Relaxed structures: In5P3Sb2

Biaxial strain was applied to In5P3Sb2 in the (001) plane. Positive strain is tensile. Indices refer to the conventional cell of the ordered crystal (Cm). The atoms and the rest of the lattice relaxed, so that the only stress is the imposed one.

In5P3Sb2 (Cm), relaxed in r2SCAN+rVV10 (VASP):
{"group": "Cm", "cell": {"a": 14.358, "b": 4.344, "c": 10.647, "beta": 119.57}, "sites": [["In", "2a", 0.0013, 0, 0.0163], ["In", "2a", 0.0839, 0.5, 0.3808], ["In", "2a", 0.2201, 0, 0.8259], ["In", "2a", 0.2931, 0.5, 0.1982], ["In", "2a", 0.4022, 0, 0.5775], ["P", "2a", 0.098, 0.5, 0.1498], ["P", "2a", 0.308, 0.5, 0.9669], ["P", "2a", 0.39, 0, 0.3309], ["Sb", "2a", 0.0054, 0, 0.7549], ["Sb", "2a", 0.198, 0, 0.5486]]}

In5P3Sb2 (Cm), +1.2% biaxial strain in the (001) plane, relaxed in PBEsol (VASP):
{"group": "Cm", "cell": {"a": 14.511, "b": 4.39, "c": 10.616, "beta": 120.47}, "sites": [["In", "2a", 0.0981, 0.5, 0.4221], ["In", "2a", 0.2072, 0, 0.8017], ["In", "2a", 0.2799, 0.5, 0.1736], ["In", "2a", 0.4166, 0, 0.6191], ["In", "2a", 0.4989, 0.5, 0.9832], ["P", "2a", 0.11, 0.5, 0.6697], ["P", "2a", 0.1917, 0, 0.0332], ["P", "2a", 0.4019, 0, 0.8504], ["Sb", "2a", 0.3016, 0.5, 0.4521], ["Sb", "2a", 0.4941, 0.5, 0.2451]]}

In5P3Sb2 (Cm), +1.2% biaxial strain in the (001) plane, relaxed in r2SCAN+rVV10 (VASP):
{"group": "Cm", "cell": {"a": 14.531, "b": 4.396, "c": 10.627, "beta": 120.51}, "sites": [["In", "2a", 0.0981, 0.5, 0.4218], ["In", "2a", 0.2074, 0, 0.8017], ["In", "2a", 0.2797, 0.5, 0.1736], ["In", "2a", 0.4167, 0, 0.6191], ["In", "2a", 0.4988, 0.5, 0.9833], ["P", "2a", 0.1103, 0.5, 0.6697], ["P", "2a", 0.1914, 0, 0.033], ["P", "2a", 0.402, 0, 0.8504], ["Sb", "2a", 0.3017, 0.5, 0.4523], ["Sb", "2a", 0.4939, 0.5, 0.2451]]}

In5P3Sb2 (Cm), +2.4% biaxial strain in the (001) plane, relaxed in PBEsol (VASP):
{"group": "Cm", "cell": {"a": 14.684, "b": 4.442, "c": 10.601, "beta": 121.43}, "sites": [["In", "2a", 0.0982, 0.5, 0.4215], ["In", "2a", 0.2077, 0, 0.8017], ["In", "2a", 0.2797, 0.5, 0.1733], ["In", "2a", 0.4172, 0, 0.6189], ["In", "2a", 0.4991, 0.5, 0.9828], ["P", "2a", 0.1103, 0.5, 0.6703], ["P", "2a", 0.1912, 0, 0.0331], ["P", "2a", 0.402, 0, 0.8505], ["Sb", "2a", 0.3012, 0.5, 0.4529], ["Sb", "2a", 0.4934, 0.5, 0.245]]}

In5P3Sb2 (Cm), +2.4% biaxial strain in the (001) plane, relaxed in r2SCAN+rVV10 (VASP):
{"group": "Cm", "cell": {"a": 14.704, "b": 4.448, "c": 10.613, "beta": 121.47}, "sites": [["In", "2a", 0.0983, 0.5, 0.4213], ["In", "2a", 0.2078, 0, 0.8018], ["In", "2a", 0.2795, 0.5, 0.1731], ["In", "2a", 0.4173, 0, 0.6189], ["In", "2a", 0.499, 0.5, 0.983], ["P", "2a", 0.1105, 0.5, 0.6703], ["P", "2a", 0.1909, 0, 0.0329], ["P", "2a", 0.4021, 0, 0.8506], ["Sb", "2a", 0.3015, 0.5, 0.4531], ["Sb", "2a", 0.4932, 0.5, 0.245]]}

In5P3Sb2 (Cm), +3.6% biaxial strain in the (001) plane, relaxed in PBEsol (VASP):
{"group": "Cm", "cell": {"a": 14.857, "b": 4.494, "c": 10.589, "beta": 122.43}, "sites": [["In", "2a", 0.0982, 0.5, 0.4207], ["In", "2a", 0.2081, 0, 0.8017], ["In", "2a", 0.2795, 0.5, 0.1729], ["In", "2a", 0.4178, 0, 0.6188], ["In", "2a", 0.4992, 0.5, 0.9824], ["P", "2a", 0.1106, 0.5, 0.671], ["P", "2a", 0.1907, 0, 0.033], ["P", "2a", 0.4022, 0, 0.8508], ["Sb", "2a", 0.3011, 0.5, 0.4539], ["Sb", "2a", 0.4926, 0.5, 0.2448]]}

In5P3Sb2 (Cm), +3.6% biaxial strain in the (001) plane, relaxed in r2SCAN+rVV10 (VASP):
{"group": "Cm", "cell": {"a": 14.877, "b": 4.5, "c": 10.603, "beta": 122.43}, "sites": [["In", "2a", 0.0983, 0.5, 0.4207], ["In", "2a", 0.2082, 0, 0.8018], ["In", "2a", 0.2793, 0.5, 0.1727], ["In", "2a", 0.4179, 0, 0.6188], ["In", "2a", 0.4991, 0.5, 0.9827], ["P", "2a", 0.1108, 0.5, 0.671], ["P", "2a", 0.1905, 0, 0.0328], ["P", "2a", 0.4022, 0, 0.8507], ["Sb", "2a", 0.3012, 0.5, 0.4539], ["Sb", "2a", 0.4925, 0.5, 0.2449]]}

In5P3Sb2 (Cm), +3.6% biaxial strain in the (001) plane, other dimensions held, relaxed in PBEsol (VASP):
{"group": "Cm", "cell": {"a": 14.855, "b": 4.494, "c": 10.729, "beta": 120.41}, "sites": [["In", "2a", 0.0983, 0.5, 0.4207], ["In", "2a", 0.2066, 0, 0.8012], ["In", "2a", 0.2807, 0.5, 0.174], ["In", "2a", 0.4165, 0, 0.6186], ["In", "2a", 0.4992, 0.5, 0.9828], ["P", "2a", 0.1093, 0.5, 0.6687], ["P", "2a", 0.1916, 0, 0.034], ["P", "2a", 0.4019, 0, 0.8506], ["Sb", "2a", 0.3018, 0.5, 0.4536], ["Sb", "2a", 0.494, 0.5, 0.2459]]}

In5P3Sb2 (Cm), +3.6% biaxial strain in the (001) plane, other dimensions held, relaxed in r2SCAN+rVV10 (VASP):
{"group": "Cm", "cell": {"a": 14.875, "b": 4.5, "c": 10.741, "beta": 120.45}, "sites": [["In", "2a", 0.0984, 0.5, 0.4207], ["In", "2a", 0.2068, 0, 0.8013], ["In", "2a", 0.2805, 0.5, 0.1739], ["In", "2a", 0.4166, 0, 0.6184], ["In", "2a", 0.4991, 0.5, 0.9831], ["P", "2a", 0.1096, 0.5, 0.6689], ["P", "2a", 0.1914, 0, 0.0337], ["P", "2a", 0.402, 0, 0.8505], ["Sb", "2a", 0.3018, 0.5, 0.4536], ["Sb", "2a", 0.4938, 0.5, 0.2459]]}
